Relaxed structures: TiCo2

The amount of Sc in TiCo2 was varied, by putting it in place of one Ti atom in cells of 24 and 12 atoms. In each cell the atoms and the lattice relaxed.

TiCo2 (Fd-3m), relaxed in MS2 (VASP):
{"group": "Fd-3m", "origin": 2, "cell": {"a": 6.557}, "sites": [["Co", "16c", 0, 0, 0], ["Ti", "8b", 0.125, 0.125, 0.625]]}

Sc substituting for Ti in TiCo2 (Fd-3m), 12.5% Sc, relaxed in PBEsol (GPAW):
{"group": "P-43m", "cell": {"a": 6.589}, "sites": [["Co", "4e", 0.3751, 0.3751, 0.6249], ["Co", "12i", 0.1272, 0.1272, 0.6208], ["Sc", "1a", 0, 0, 0], ["Ti", "3c", 0, 0.5, 0.5], ["Ti", "4e", 0.2532, 0.2532, 0.2532]]}

Sc substituting for Ti in TiCo2 (Fd-3m), 12.5% Sc, relaxed in LDA (VASP):
{"group": "P-43m", "cell": {"a": 6.509}, "sites": [["Co", "4e", 0.3751, 0.3751, 0.6249], ["Co", "12i", 0.1273, 0.1273, 0.6206], ["Sc", "1a", 0, 0, 0], ["Ti", "3c", 0, 0.5, 0.5], ["Ti", "4e", 0.2532, 0.2532, 0.2532]]}

Sc substituting for Ti in TiCo2 (Fd-3m), 25% Sc, relaxed in PBEsol (GPAW):
{"group": "P-4m2", "cell": {"a": 4.674, "c": 6.611}, "sites": [["Co", "4j", 0, 0.2537, 0.3788], ["Co", "4k", 0.2541, 0.5, 0.1293], ["Sc", "1a", 0, 0, 0], ["Ti", "1c", 0.5, 0.5, 0.5], ["Ti", "2g", 0, 0.5, 0.7439]]}

Sc substituting for Ti in TiCo2 (Fd-3m), 25% Sc, relaxed in LDA (VASP):
{"group": "P-4m2", "cell": {"a": 4.619, "c": 6.531}, "sites": [["Co", "4j", 0, 0.2539, 0.379], ["Co", "4k", 0.2542, 0.5, 0.1294], ["Sc", "1a", 0, 0, 0], ["Ti", "1c", 0.5, 0.5, 0.5], ["Ti", "2g", 0, 0.5, 0.7438]]}

Sc substituting for Ti in TiCo2 (Fd-3m), 25% Sc, relaxed in MS2 (VASP):
{"group": "P-4m2", "cell": {"a": 4.675, "c": 6.607}, "sites": [["Co", "4j", 0, 0.2541, 0.3791], ["Co", "4k", 0.255, 0.5, 0.1294], ["Sc", "1a", 0, 0, 0], ["Ti", "1c", 0.5, 0.5, 0.5], ["Ti", "2g", 0, 0.5, 0.7438]]}
